Computed properties of SrCa3Zr4O12 (P-42m)

This crystal was modelled from SrZrO3 (I4/mcm) by replacing 75% of the Sr by Ca in an ordered pattern.

How was it computed?
We optimised the atoms and lattice with plane-wave HSE06 in VASP, keeping the symmetry. We then ran TPSS (VASP) on the result. For comparison we relaxed it with r2SCAN (VASP) and the machine-learned potential MACE-MPA-0+D3(BJ).

Computing times, on virtual CPUs of a shared Intel Xeon server
Method | k-points | One run
HSE06 (VASP) | 3×3×2 | 19 min on 16 CPUs
r2SCAN (VASP) | 4×4×3 | 4.7 min on 2 CPUs
TPSS (VASP) | 4×4×3 | 5.9 min on 2 CPUs
TM (VASP) | 4×4×3 | 77 s on 8 CPUs
r2SCAN0 (VASP) | 2×2×2 | 5.6 min on 16 CPUs
MACE-MPA-0+D3(BJ) | n/a | under 1 s on 1 CPU
One run is the wall time to compute the 20-atom cell from scratch, at fixed geometry with those k-points, plus any analysis of its bands, orbitals and charges, which differs between methods. Semilocal runs correct the energies, forces and stresses of HSE06 (VASP) for a coarse k-mesh, and a single run's time leaves them out.

A machine-learned potential finds that this structure, once disturbed, distorts and gains at least 31 meV per atom. The HSE06 k-mesh is coarse, which can put its gap about 0.05 eV off.

What does the calculation predict?
Method | Band gap (eV) | Formation energy (eV/atom) | Volume per atom (Å³) | Harmonic-mean electron mass (m_e)
HSE06 | 5.42 | −3.420 | 13.33 | n/a
r2SCAN | 4.32 | −3.588 | 13.40 | 0.835
MACE-MPA-0+D3(BJ) | n/a | −3.438 | 13.60 | n/a
TPSS | 3.96 | n/a | n/a | n/a

In HSE06 the gap is direct in this ordered cell; the valence edge is mainly O p; the conduction edge is mainly Zr d.

What is known of its stability?
At 0 K, MACE-MPA-0+D3(BJ) finds it unstable, with imaginary vibration at the zone centre (down to 160i cm⁻¹).

Where are the atoms?
Tetragonal, P-42m (No. 111), with a = 5.682 Å, c = 8.256 Å
O 2f (0, 1/2, 1/2), 2e (0, 1/2, 0), 4n (0.181, 0.181, 0.740), 4n (0.322, 0.322, 0.247)
Ca 1c (0, 0, 1/2), 1d (1/2, 1/2, 0), 1b (1/2, 1/2, 1/2)
Sr 1a (0, 0, 0)
Zr 4m (0, 1/2, 0.252)

Sr has 8 O at 2.59 to 2.84 Å; Ca has 8 O at 2.46 to 2.84 Å; Zr has 6 O at 2.05 to 2.09 Å.